Relaxed structures: ZrTi3B2

Biaxial strain was applied to ZrTi3B2 in the (100) plane. Positive strain is tensile. Indices refer to the conventional cell of the ordered crystal (P-1). The atoms and the rest of the lattice relaxed, so that the only stress is the imposed one.

ZrTi3B2 (P-1), relaxed in r2SCAN+D3(BJ)-ATM:
{"group": "P-1", "cell": {"a": 5.506, "b": 5.507, "c": 6.2, "alpha": 73.68, "beta": 89.73, "gamma": 67.71}, "sites": [["B", "2i", 0.0828, 0.8126, 0.5318], ["B", "2i", 0.422, 0.6836, 0.4688], ["Ti", "2i", 0.1567, 0.5022, 0.3237], ["Ti", "2i", 0.3358, 0.0055, 0.6749], ["Ti", "2i", 0.3648, 0.4479, 0.8325], ["Zr", "2i", 0.1481, 0.0758, 0.1448]]}

ZrTi3B2 (P-1), relaxed in HSE06:
{"group": "P-1", "cell": {"a": 5.511, "b": 5.512, "c": 6.201, "alpha": 73.53, "beta": 89.57, "gamma": 67.65}, "sites": [["B", "2i", 0.0826, 0.8119, 0.5324], ["B", "2i", 0.4225, 0.684, 0.4686], ["Ti", "2i", 0.1568, 0.504, 0.3239], ["Ti", "2i", 0.334, 0.0056, 0.6745], ["Ti", "2i", 0.3638, 0.4474, 0.8313], ["Zr", "2i", 0.1483, 0.0753, 0.1463]]}

ZrTi3B2 (P-1), -1.5% biaxial strain in the (100) plane, relaxed in r2SCAN:
{"group": "P-1", "cell": {"a": 5.444, "b": 5.542, "c": 6.132, "alpha": 89.59, "beta": 73.67, "gamma": 68.15}, "sites": [["B", "2i", 0.1843, 0.9224, 0.9684], ["B", "2i", 0.3118, 0.5828, 0.0322], ["Ti", "2i", 0.0016, 0.6582, 0.8224], ["Ti", "2i", 0.0516, 0.1368, 0.6663], ["Ti", "2i", 0.494, 0.1653, 0.8239], ["Zr", "2i", 0.4251, 0.3503, 0.3556]]}

ZrTi3B2 (P-1), -1.5% biaxial strain in the (100) plane, relaxed in PBEsol:
{"group": "P-1", "cell": {"a": 5.393, "b": 5.494, "c": 6.081, "alpha": 89.72, "beta": 73.74, "gamma": 68.35}, "sites": [["B", "2i", 0.1848, 0.9229, 0.9689], ["B", "2i", 0.3116, 0.5824, 0.0317], ["Ti", "2i", 0.0007, 0.6581, 0.8215], ["Ti", "2i", 0.0517, 0.1367, 0.6658], ["Ti", "2i", 0.494, 0.1645, 0.8228], ["Zr", "2i", 0.4255, 0.3508, 0.3556]]}

ZrTi3B2 (P-1), -1.5% biaxial strain in the (100) plane, relaxed in r2SCAN+D3(BJ)-ATM:
{"group": "P-1", "cell": {"a": 5.424, "b": 5.522, "c": 6.108, "alpha": 89.62, "beta": 73.68, "gamma": 68.2}, "sites": [["B", "2i", 0.1844, 0.9226, 0.9685], ["B", "2i", 0.3117, 0.5827, 0.0322], ["Ti", "2i", 0.0015, 0.658, 0.8218], ["Ti", "2i", 0.0518, 0.1367, 0.6656], ["Ti", "2i", 0.4941, 0.1651, 0.8234], ["Zr", "2i", 0.4249, 0.3503, 0.3561]]}

ZrTi3B2 (P-1), -1.5% biaxial strain in the (100) plane, relaxed in HSE06:
{"group": "P-1", "cell": {"a": 5.428, "b": 5.522, "c": 6.109, "alpha": 89.49, "beta": 73.54, "gamma": 68.14}, "sites": [["B", "2i", 0.185, 0.9231, 0.9682], ["B", "2i", 0.311, 0.5825, 0.0328], ["Ti", "2i", 0.0036, 0.6577, 0.822], ["Ti", "2i", 0.0522, 0.1375, 0.6669], ["Ti", "2i", 0.4939, 0.1667, 0.8238], ["Zr", "2i", 0.4254, 0.3502, 0.3544]]}

ZrTi3B2 (P-1), -0.75% biaxial strain in the (100) plane, relaxed in r2SCAN:
{"group": "P-1", "cell": {"a": 5.486, "b": 5.534, "c": 6.179, "alpha": 89.64, "beta": 73.67, "gamma": 67.91}, "sites": [["B", "2i", 0.1838, 0.9221, 0.9686], ["B", "2i", 0.3123, 0.5829, 0.032], ["Ti", "2i", 0.0019, 0.6576, 0.8233], ["Ti", "2i", 0.0518, 0.1361, 0.6672], ["Ti", "2i", 0.4942, 0.1649, 0.8248], ["Zr", "2i", 0.4248, 0.3511, 0.3551]]}

ZrTi3B2 (P-1), -0.75% biaxial strain in the (100) plane, relaxed in PBEsol:
{"group": "P-1", "cell": {"a": 5.434, "b": 5.483, "c": 6.127, "alpha": 89.78, "beta": 73.74, "gamma": 68.12}, "sites": [["B", "2i", 0.1844, 0.9227, 0.969], ["B", "2i", 0.3121, 0.5824, 0.0315], ["Ti", "2i", 0.0011, 0.6573, 0.8224], ["Ti", "2i", 0.0518, 0.1359, 0.6668], ["Ti", "2i", 0.4943, 0.1639, 0.8237], ["Zr", "2i", 0.4253, 0.3516, 0.3551]]}

ZrTi3B2 (P-1), -0.75% biaxial strain in the (100) plane, relaxed in r2SCAN+D3(BJ)-ATM:
{"group": "P-1", "cell": {"a": 5.465, "b": 5.513, "c": 6.154, "alpha": 89.68, "beta": 73.68, "gamma": 67.95}, "sites": [["B", "2i", 0.184, 0.9223, 0.9686], ["B", "2i", 0.3121, 0.5827, 0.032], ["Ti", "2i", 0.0018, 0.6573, 0.8228], ["Ti", "2i", 0.052, 0.1359, 0.6665], ["Ti", "2i", 0.4943, 0.1646, 0.8242], ["Zr", "2i", 0.4245, 0.3511, 0.3557]]}

ZrTi3B2 (P-1), -0.75% biaxial strain in the (100) plane, relaxed in HSE06:
{"group": "P-1", "cell": {"a": 5.47, "b": 5.516, "c": 6.155, "alpha": 89.53, "beta": 73.54, "gamma": 67.9}, "sites": [["B", "2i", 0.1845, 0.9228, 0.9684], ["B", "2i", 0.3114, 0.5825, 0.0326], ["Ti", "2i", 0.0037, 0.6573, 0.8229], ["Ti", "2i", 0.0524, 0.1368, 0.6678], ["Ti", "2i", 0.4942, 0.1663, 0.8246], ["Zr", "2i", 0.4251, 0.351, 0.354]]}

ZrTi3B2 (P-1), +0.75% biaxial strain in the (100) plane, relaxed in r2SCAN:
{"group": "P-1", "cell": {"a": 5.521, "b": 5.569, "c": 6.272, "alpha": 73.67, "beta": 89.76, "gamma": 67.42}, "sites": [["B", "2i", 0.083, 0.8133, 0.5315], ["B", "2i", 0.4215, 0.6829, 0.4689], ["Ti", "2i", 0.1563, 0.5026, 0.3251], ["Ti", "2i", 0.3358, 0.0053, 0.6735], ["Ti", "2i", 0.3654, 0.448, 0.8308], ["Zr", "2i", 0.1474, 0.0759, 0.1458]]}

ZrTi3B2 (P-1), +0.75% biaxial strain in the (100) plane, relaxed in PBEsol:
{"group": "P-1", "cell": {"a": 5.466, "b": 5.516, "c": 6.22, "alpha": 73.74, "beta": 89.9, "gamma": 67.65}, "sites": [["B", "2i", 0.0824, 0.8131, 0.531], ["B", "2i", 0.4224, 0.6835, 0.4693], ["Ti", "2i", 0.1557, 0.5021, 0.3243], ["Ti", "2i", 0.3369, 0.0053, 0.6744], ["Ti", "2i", 0.3656, 0.4481, 0.8311], ["Zr", "2i", 0.147, 0.0753, 0.146]]}

ZrTi3B2 (P-1), +0.75% biaxial strain in the (100) plane, relaxed in r2SCAN+D3(BJ)-ATM:
{"group": "P-1", "cell": {"a": 5.499, "b": 5.548, "c": 6.247, "alpha": 73.68, "beta": 89.79, "gamma": 67.47}, "sites": [["B", "2i", 0.0829, 0.8131, 0.5315], ["B", "2i", 0.4218, 0.6831, 0.4689], ["Ti", "2i", 0.156, 0.5026, 0.3246], ["Ti", "2i", 0.3361, 0.0053, 0.6741], ["Ti", "2i", 0.3656, 0.4478, 0.8315], ["Zr", "2i", 0.1474, 0.0762, 0.1452]]}

ZrTi3B2 (P-1), +0.75% biaxial strain in the (100) plane, relaxed in HSE06:
{"group": "P-1", "cell": {"a": 5.506, "b": 5.552, "c": 6.248, "alpha": 73.54, "beta": 89.62, "gamma": 67.4}, "sites": [["B", "2i", 0.0826, 0.8124, 0.5322], ["B", "2i", 0.4222, 0.6836, 0.4687], ["Ti", "2i", 0.1562, 0.5043, 0.3249], ["Ti", "2i", 0.3343, 0.0055, 0.6736], ["Ti", "2i", 0.3644, 0.4473, 0.8302], ["Zr", "2i", 0.1476, 0.0756, 0.1467]]}

ZrTi3B2 (P-1), +1.5% biaxial strain in the (100) plane, relaxed in r2SCAN:
{"group": "P-1", "cell": {"a": 5.515, "b": 5.61, "c": 6.319, "alpha": 73.67, "beta": 89.81, "gamma": 67.18}, "sites": [["B", "2i", 0.0831, 0.8138, 0.5313], ["B", "2i", 0.4213, 0.6824, 0.4691], ["Ti", "2i", 0.1557, 0.5029, 0.3261], ["Ti", "2i", 0.3361, 0.0051, 0.6726], ["Ti", "2i", 0.3662, 0.4479, 0.8297], ["Zr", "2i", 0.1467, 0.0763, 0.1463]]}

ZrTi3B2 (P-1), +1.5% biaxial strain in the (100) plane, relaxed in PBEsol:
{"group": "P-1", "cell": {"a": 5.458, "b": 5.557, "c": 6.266, "alpha": 73.74, "beta": 89.96, "gamma": 67.41}, "sites": [["B", "2i", 0.0824, 0.8137, 0.5308], ["B", "2i", 0.4223, 0.683, 0.4694], ["Ti", "2i", 0.1549, 0.5026, 0.3252], ["Ti", "2i", 0.3373, 0.005, 0.6735], ["Ti", "2i", 0.3664, 0.4481, 0.8299], ["Zr", "2i", 0.1463, 0.0756, 0.1466]]}

ZrTi3B2 (P-1), +1.5% biaxial strain in the (100) plane, relaxed in r2SCAN+D3(BJ)-ATM:
{"group": "P-1", "cell": {"a": 5.494, "b": 5.589, "c": 6.294, "alpha": 73.68, "beta": 89.85, "gamma": 67.23}, "sites": [["B", "2i", 0.0829, 0.8137, 0.5313], ["B", "2i", 0.4215, 0.6826, 0.4691], ["Ti", "2i", 0.1554, 0.503, 0.3255], ["Ti", "2i", 0.3365, 0.005, 0.6732], ["Ti", "2i", 0.3664, 0.4477, 0.8305], ["Zr", "2i", 0.1467, 0.0766, 0.1457]]}

ZrTi3B2 (P-1), +1.5% biaxial strain in the (100) plane, relaxed in HSE06:
{"group": "P-1", "cell": {"a": 5.503, "b": 5.594, "c": 6.295, "alpha": 73.54, "beta": 89.66, "gamma": 67.15}, "sites": [["B", "2i", 0.0827, 0.8129, 0.532], ["B", "2i", 0.4219, 0.6831, 0.4689], ["Ti", "2i", 0.1557, 0.5047, 0.3258], ["Ti", "2i", 0.3345, 0.0055, 0.6728], ["Ti", "2i", 0.365, 0.4473, 0.8292], ["Zr", "2i", 0.1469, 0.076, 0.1471]]}

ZrTi3B2 (P-1), +1.5% biaxial strain in the (100) plane, other dimensions held, relaxed in r2SCAN:
{"group": "P-1", "cell": {"a": 5.54, "b": 5.61, "c": 6.319, "alpha": 73.67, "beta": 89.7, "gamma": 67.37}, "sites": [["B", "2i", 0.0831, 0.8137, 0.5314], ["B", "2i", 0.4213, 0.6825, 0.469], ["Ti", "2i", 0.1565, 0.5028, 0.326], ["Ti", "2i", 0.3353, 0.0055, 0.6724], ["Ti", "2i", 0.365, 0.4486, 0.8294], ["Zr", "2i", 0.1477, 0.0754, 0.1467]]}

ZrTi3B2 (P-1), +1.5% biaxial strain in the (100) plane, other dimensions held, relaxed in PBEsol:
{"group": "P-1", "cell": {"a": 5.487, "b": 5.557, "c": 6.266, "alpha": 73.74, "beta": 89.84, "gamma": 67.59}, "sites": [["B", "2i", 0.0825, 0.8136, 0.5309], ["B", "2i", 0.4222, 0.6831, 0.4694], ["Ti", "2i", 0.1559, 0.5023, 0.3253], ["Ti", "2i", 0.3364, 0.0055, 0.6733], ["Ti", "2i", 0.3652, 0.4488, 0.8296], ["Zr", "2i", 0.1473, 0.0747, 0.147]]}

ZrTi3B2 (P-1), +1.5% biaxial strain in the (100) plane, other dimensions held, relaxed in r2SCAN+D3(BJ)-ATM:
{"group": "P-1", "cell": {"a": 5.519, "b": 5.589, "c": 6.294, "alpha": 73.68, "beta": 89.73, "gamma": 67.42}, "sites": [["B", "2i", 0.083, 0.8135, 0.5314], ["B", "2i", 0.4216, 0.6827, 0.469], ["Ti", "2i", 0.1562, 0.5028, 0.3254], ["Ti", "2i", 0.3356, 0.0055, 0.6731], ["Ti", "2i", 0.3652, 0.4484, 0.8302], ["Zr", "2i", 0.1477, 0.0757, 0.1461]]}

ZrTi3B2 (P-1), +1.5% biaxial strain in the (100) plane, other dimensions held, relaxed in HSE06:
{"group": "P-1", "cell": {"a": 5.523, "b": 5.594, "c": 6.295, "alpha": 73.54, "beta": 89.58, "gamma": 67.36}, "sites": [["B", "2i", 0.0827, 0.8128, 0.5321], ["B", "2i", 0.422, 0.6832, 0.4688], ["Ti", "2i", 0.1561, 0.5047, 0.3257], ["Ti", "2i", 0.3336, 0.006, 0.6726], ["Ti", "2i", 0.364, 0.448, 0.8288], ["Zr", "2i", 0.1478, 0.0752, 0.1475]]}
